Relaxed structures: AlPO4

In AlPO4, every P atom was replaced by N, As or Sb. Each began in the structure of AlPO4, and the atoms and the lattice relaxed within its symmetry.

AlPO4 (I-4), relaxed in r2SCAN+D4 (VASP):
{"group": "I-4", "cell": {"a": 4.912, "c": 7.36}, "sites": [["Al", "2a", 0, 0, 0], ["O", "8g", 0.111, 0.2704, 0.1323], ["P", "2c", 0, 0.5, 0.25]]}

AlNO4 (I-4), relaxed in r2SCAN (VASP):
{"group": "I-4", "cell": {"a": 4.511, "c": 6.41}, "sites": [["Al", "2a", 0, 0, 0], ["N", "2c", 0, 0.5, 0.25], ["O", "8g", 0.1622, 0.3063, 0.1309]]}

AlNO4 (I-4), relaxed in r2SCAN+D4 (VASP):
{"group": "I-4", "cell": {"a": 4.48, "c": 6.381}, "sites": [["Al", "2a", 0, 0, 0], ["N", "2c", 0, 0.5, 0.25], ["O", "8g", 0.1661, 0.3072, 0.1306]]}

AlAsO4 (I-4), relaxed in r2SCAN+D4 (VASP):
{"group": "I-4", "cell": {"a": 5.01, "c": 7.543}, "sites": [["Al", "2a", 0, 0, 0], ["As", "2c", 0, 0.5, 0.25], ["O", "8g", 0.138, 0.2581, 0.1256]]}

AlSbO4 (I-4), relaxed in r2SCAN (VASP) (doubtful: two programs disagree under PBEsol):
{"group": "I-4", "cell": {"a": 5.379, "c": 7.904}, "sites": [["Al", "2a", 0, 0, 0], ["O", "8g", 0.129, 0.2409, 0.1198], ["Sb", "2c", 0, 0.5, 0.25]]}

AlSbO4 (I-4), relaxed in PBEsol (VASP) (doubtful: two programs disagree under PBEsol):
{"group": "I-4", "cell": {"a": 5.4, "c": 7.871}, "sites": [["Al", "2a", 0, 0, 0], ["O", "8g", 0.133, 0.2408, 0.1194], ["Sb", "2c", 0, 0.5, 0.25]]}

AlSbO4 (I-4), relaxed in r2SCAN+D4 (VASP):
{"group": "I-4", "cell": {"a": 5.293, "c": 7.851}, "sites": [["Al", "2a", 0, 0, 0], ["O", "8g", 0.1399, 0.2404, 0.1197], ["Sb", "2c", 0, 0.5, 0.25]]}

AlAsO4 (I-4), held on the lattice of AlPO4, relaxed in r2SCAN (VASP):
{"group": "I-4", "cell": {"a": 5.008, "c": 7.386}, "sites": [["Al", "2a", 0, 0, 0], ["As", "2c", 0, 0.5, 0.25], ["O", "8g", 0.1431, 0.2589, 0.1247]]}

AlAsO4 (I-4), held on the lattice of AlPO4, relaxed in r2SCAN+D4 (VASP):
{"group": "I-4", "cell": {"a": 4.912, "c": 7.36}, "sites": [["Al", "2a", 0, 0, 0], ["As", "2c", 0, 0.5, 0.25], ["O", "8g", 0.1544, 0.259, 0.1247]]}
